Crystal record: ZrNb3C2N2 (P3m1)

The starting structure is that of NbN (P6_3/mmc), with 1/4 of the Nb replaced by Zr and 1/2 of the N replaced by C in one ordered arrangement.

The geometry is from PBEsol (Quantum ESPRESSO, 40 Ry cutoff) under symmetry constraints. Values from the machine-learned potential PET-OMat-S follow a separate relaxation.

Computing times, on virtual CPUs of a shared Intel Xeon server
Method | k-points | One run
PBEsol (Quantum ESPRESSO) | 15×15×4 | 92 s on 6 CPUs
r2SCAN (VASP) | 15×15×4 | not given
PET-OMat-S | n/a | under 1 s on 1 CPU
One run is the wall time to compute the 8-atom cell from scratch, at fixed geometry with those k-points, plus any analysis of its bands, orbitals and charges, which differs between methods.

The formation energy's elemental references include diamond-cubic C. The density of states is a broadened average over interpolated bands, and can be 20% or more from the value at the Fermi level itself.

Property | PBEsol | PET-OMat-S
Formation energy (eV/atom) | −1.066 | −0.910
Volume per atom (Å³) | 11.02 | 11.45
Bulk modulus (GPa) | n/a | 268
Density of states at E_F (states/eV per atom) | 0.39 | n/a
Shear modulus (GPa) | n/a | 134
Debye temperature from elasticity (K) | n/a | 616
Highest phonon at Γ (cm⁻¹) | n/a | 690

It has no band gap in PBEsol, and the states at the Fermi level are mainly Nb d.

At 0 K, PBEsol in the program VASP finds no imaginary vibration at the zone centre.

data_ZrNb3C2N2
_symmetry_space_group_name_H-M 'P3m1'
_symmetry_Int_Tables_number 156
_cell_length_a 3.065
_cell_length_b 3.065
_cell_length_c 10.839
_cell_angle_alpha 90
_cell_angle_beta 90
_cell_angle_gamma 120
loop_
_atom_site_label
_atom_site_fract_x
_atom_site_fract_y
_atom_site_fract_z
C1 0.3333 0.6667 0.9984
C2 0.3333 0.6667 0.5069
N1 0.3333 0.6667 0.2439
N2 0.3333 0.6667 0.7515
Zr1 0 0 0.3772
Nb1 0.6667 0.3333 0.121
Nb2 0 0 0.8773
Nb3 0.6667 0.3333 0.6237